Relaxed structures: TiNbSi4

Films of TiNbSi4 with (010) faces were cut to different thicknesses. Each has the bulk's composition, and bare surfaces. Indices refer to the conventional cell of the ordered crystal (Amm2). The in-plane lattice was held at the bulk's, and all atoms relaxed.

The (010) surface of TiNbSi4 (Amm2), 3.6 Å film, relaxed in PBE (VASP):
12
Lattice="3.5944 0 0 0 13.7928 0 0 0 14.7759" pbc="T T F"
Si 1.797 13.351 5.721
Si 0 1.133 6.039
Si 0 9.826 6.512
Ti 1.797 7.929 6.786
Si 1.797 3.615 6.891
Nb 0 5.525 7.382
Nb 0 12.421 7.394
Si 1.797 10.511 7.885
Ti 1.797 1.033 7.989
Si 0 2.929 8.263
Si 0 8.029 8.737
Si 1.797 6.454 9.055

The (010) surface of TiNbSi4 (Amm2), 5.3 Å film, relaxed in PBE (VASP):
18
Lattice="3.5944 0 0 0 13.7928 0 0 0 16.5518" pbc="T T F"
Si 0 0.814 6.363
Si 1.797 13.046 6.375
Si 1.797 3.459 6.532
Si 0 10.27 6.515
Ti 1.797 8.315 6.606
Nb 0 5.432 6.672
Ti 1.797 1.362 8.276
Si 0 3.369 8.276
Si 1.797 6.178 8.276
Si 0 7.835 8.276
Si 1.797 10.35 8.276
Nb 0 12.372 8.276
Nb 0 5.432 9.88
Ti 1.797 8.315 9.946
Si 1.797 3.459 10.02
Si 0 10.27 10.036
Si 0 0.814 10.188
Si 1.797 13.046 10.177

The (010) surface of TiNbSi4 (Amm2), 7.1 Å film, relaxed in PBE (VASP):
24
Lattice="3.5944 0 0 0 13.7928 0 0 0 18.3277" pbc="T T F"
Si 1.797 13 6.236
Si 0 0.738 6.302
Si 1.797 3.548 6.514
Si 0 10.243 6.518
Nb 0 5.517 6.737
Ti 1.797 8.27 6.669
Ti 1.797 1.39 8.208
Si 0 3.413 8.222
Si 1.797 10.319 8.244
Nb 0 12.358 8.234
Si 1.797 6.159 8.374
Si 0 7.801 8.352
Si 0 0.905 9.976
Si 1.797 13.056 9.954
Si 1.797 3.423 10.083
Nb 0 5.462 10.094
Ti 1.797 8.286 10.12
Si 0 10.309 10.106
Nb 0 12.413 11.59
Ti 1.797 1.374 11.659
Si 0 3.347 11.81
Si 1.797 10.444 11.814
Si 0 7.634 12.025
Si 1.797 6.104 12.092
